Magnetic moments of BaNi8P4 (I4/m)

The starting structure is that of BaCu8P4 (I4/m), with Cu replaced by Ni.

Method
VASP relaxed the atoms and the lattice in PBE, with PBE PAW potentials (P, Ni_pv, Ba_sv_GW), a 520 eV cutoff, Gaussian smearing of 0.1 eV and 8×8×8 k-points along the computed cell's own vectors. The spins are collinear and spin–orbit coupling is left out, so no moment has an orbital part. An atom's moment is the part within a sphere round it, so the atoms' moments needn't add up to the cell's.

Computing times, on virtual CPUs of a shared server
Method | k-points | Work | Runs | Total CPU time
PBE (VASP) | 8×8×8 | 1 cell of 13 atoms, relaxed | 5 | 8.9 h
A total includes any relaxation, mostly from another method's geometry, and further runs for band edges, spin states, other properties or references, whose cells and meshes can differ.

The PBE formation energy is against the pure elements, each relaxed by the same method, and has no fitted corrections. In a test on known compounds, such values lay typically 0.05 eV per atom from measured enthalpies, and over 0.18 in one case of ten. It doesn't show whether the crystal is stable against other compounds.

Structure
The crystal is tetragonal, I4/m (No. 87), with a = 9.886 Å, c = 3.649 Å. These and the sites are of the conventional cell, and the computed one has 13 atoms.

Element | Site | Position | Spin moment in PBE (μB)
P | 8h | 0.2287, 0.4227, 0 | 0.00
Ni | 8h | 0.3434, 0.2365, 0 | 0.00
Ni | 8h | 0.0134, 0.3668, 0 | 0.00
Ba | 2a | 0, 0, 0 | 0.00

Results
Net spin moment of the 13-atom cell: PBE gives 0.00 μB
Formation energy: PBE gives −0.642 eV/atom
Volume: PBE gives 13.72 Å³ per atom

In PBE the state given has no atom with a moment of 0.1 μB or more, and no gap or one of under 0.1 eV. Its spins started with sizes of 1.5 μB on Ni. The crystal was first relaxed from a start with parallel spins, and two other patterns of signs were then tried at that geometry. Both ended with much the same moments as the first. An order that wasn't tried may lie lower. The relaxation kept the symmetry of the atoms and their starting spins. Any distortions of under 0.02 Å were then averaged out.